Crystal record: RbCd4P2Sb (R-3m)

RbCd4P2Sb was built from RbCd4P2As (R-3m) by replacing As by Sb.

How was it computed?
r2SCAN: meta-GGA DFT (VASP), gave the structure
HSE06: hybrid DFT (VASP), at the r2SCAN geometry
PBEsol: plane-wave DFT (Quantum ESPRESSO), relaxed for itself
PET-OMat-S: machine-learned potential, relaxed for itself

Computing times, on virtual CPUs of a shared Intel Xeon server
Method | k-points | One run
r2SCAN (VASP) | 10×10×10 | not given
PBEsol (Quantum ESPRESSO) | 10×10×10 | 8.3 min on 16 CPUs
r2SCAN+rVV10 (VASP) | 10×10×10 | not given
mBEEF (VASP) | 10×10×10 | not given
HSE06 (VASP) | 6×6×6 | not given
PET-OMat-S | n/a | under 1 s on 1 CPU
One run is the wall time to compute the 8-atom cell from scratch, at fixed geometry with those k-points, plus any analysis of its bands, orbitals and charges, which differs between methods.

Spin-orbit coupling is left out of the properties listed below, though the crystal holds Sb. The formation energy's elemental references include orthorhombic P.

Where are the atoms?
data_RbCd4P2Sb
_symmetry_space_group_name_H-M 'R-3m'
_symmetry_Int_Tables_number 166
_cell_length_a 4.481
_cell_length_b 4.481
_cell_length_c 38.031
_cell_angle_alpha 90
_cell_angle_beta 90
_cell_angle_gamma 120
loop_
_atom_site_label
_atom_site_fract_x
_atom_site_fract_y
_atom_site_fract_z
P1 0 0 0.2702
Sb1 0 0 0.5
Rb1 0 0 0
Cd1 0 0 0.2023
Cd2 0 0 0.4074

What does the calculation predict?
Method | Band gap (eV) | Formation energy (eV/atom) | Volume per atom (Å³) | Bulk modulus (GPa)
r2SCAN | 0.08 | −0.276 | 27.55 | n/a
HSE06 | 0.31 | n/a | n/a | n/a
PBEsol | 0.00 | −0.175 | 26.60 | n/a
PET-OMat-S | n/a | −0.180 | 28.46 | 33

The r2SCAN gap is so narrow that the bands may be crossed or inverted.

What is known of its stability?
At 0 K, PET-OMat-S finds no imaginary vibration in a supercell of 32 atoms.